Relaxed structures: UPd5Al2

The amount of Sn in UPd5Al2 was varied, by putting it in place of one Al atom in cells of 32 and 16 atoms. In each cell the atoms and the lattice relaxed.

Sn substituting for Al in UPd5Al2 (I4/mmm), 12.5% Sn, spin-polarized, relaxed in PBEsol:
32
Lattice="2.9327 7.3732 0 -5.867 0.0006 -5.8641 -5.867 0.0006 5.8641" pbc="T T T"
Pd -4.447 2.04 -4.356
Pd -4.447 5.322 -4.356
U -2.934 0.011 -2.923
Al -5.867 3.638 -2.931
Al -2.934 3.745 -2.9
Pd -2.934 7.362 -2.925
Pd -7.287 2.044 -1.507
Pd -4.395 2.103 -1.458
Pd -1.474 2.097 -1.459
Pd -7.288 5.327 -1.508
Pd -4.395 5.282 -1.46
Pd -1.472 5.277 -1.459
Pd -2.941 0.01 0
Sn -8.8 3.635 0
Al -2.934 3.635 0
Al -5.835 3.748 0
Al -0.034 3.738 0
Pd -5.859 7.372 0
U -2.924 7.366 0
U 2.922 7.366 0
Pd -7.287 2.044 1.507
Pd -4.395 2.103 1.458
Pd -1.474 2.097 1.459
Pd -7.288 5.327 1.508
Pd -4.395 5.282 1.46
Pd -1.472 5.277 1.459
U -2.934 0.011 2.923
Al -5.867 3.638 2.931
Al -2.934 3.745 2.9
Pd -2.934 7.362 2.925
Pd -4.447 2.04 4.356
Pd -4.447 5.322 4.356

Sn substituting for Al in UPd5Al2 (I4/mmm), 25% Sn, spin-polarized, relaxed in PBEsol:
16
Lattice="5.8905 0 0 0 0 -5.8786 -2.9452 7.4308 0" pbc="T T T"
Pd 1.434 2.051 -4.378
Pd 4.456 2.051 -4.378
Pd -1.433 5.376 -4.373
Pd 1.433 5.376 -4.373
U 2.945 0.018 -2.939
Al 0 3.665 -2.939
Al 2.945 3.777 -2.939
Pd 2.945 7.416 -2.939
Pd 1.434 2.051 -1.501
Pd 4.456 2.051 -1.501
Pd -1.433 5.376 -1.506
Pd 1.433 5.376 -1.506
Pd 2.945 0.004 0
Sn 2.945 3.667 0
Al 0 3.776 0
U 2.945 7.414 0
